Crystal record: Sc4In2CN (P-3m1)

Sc4In2CN was built from Sc4Ga2CN (P-3m1) by replacing Ga by In.

We optimised the atoms and lattice with plane-wave PBEsol in our DFT code, keeping the symmetry. For comparison we relaxed it with the machine-learned potential PET-MAD-S 1.6.

Computing times, on virtual CPUs of a shared AMD EPYC server
Method | k-points | One run
PBEsol (our DFT code) | 14×14×3 | 40 s on 1 CPU
r2SCAN (our DFT code) | 14×14×3 | 64 s on 1 CPU
mBEEF (VASP) | 14×14×3 | not given
HSE06 (our DFT code) | 11×11×3 | 42 s on 6 CPUs
PET-MAD-S 1.6 | n/a | under 1 s on 1 CPU
One run is the wall time to compute the 8-atom cell from scratch, at fixed geometry with those k-points, plus any analysis of its bands, orbitals and charges, which differs between methods.

The formation energy's elemental references include diamond-cubic C. The resistivity is only the part that phonons cause in a perfect, ordered crystal, by the Boltzmann equation with harmonic phonons and no thermal expansion. In tests, half of 74 compounds measured 1.1 to 2 times r2SCAN's value, or 1.2 to 2.1 times PBEsol's, in part from their defects. A quarter measured more, carbides often several times as much, and a few about a third less than was computed. The mean over directions is the inverse of the mean conductivity, and is near a polycrystal's value.

Property | PBEsol | PET-MAD-S 1.6
Formation energy (eV/atom) | −0.943 | −1.030
Volume per atom (Å³) | 17.36 | 17.70
Resistivity from phonons at 300 K (mean over directions), in μΩ cm | 24.2 | n/a
Bulk modulus (GPa) | 99 | 81

It has no band gap in PBEsol, and the states at the Fermi level are mainly Sc d and In p. It has none in HSE06 either.

At 0 K, PBEsol finds no imaginary vibration in a supercell of 400 atoms.

data_Sc4In2CN
_symmetry_space_group_name_H-M 'P-3m1'
_symmetry_Int_Tables_number 164
_cell_length_a 3.274
_cell_length_b 3.274
_cell_length_c 14.958
_cell_angle_alpha 90
_cell_angle_beta 90
_cell_angle_gamma 120
loop_
_atom_site_label
_atom_site_fract_x
_atom_site_fract_y
_atom_site_fract_z
C1 0 0 0
N1 0 0 0.5
Sc1 0.3333 0.6667 0.0819
Sc2 0.3333 0.6667 0.4206
In1 0.6667 0.3333 0.2532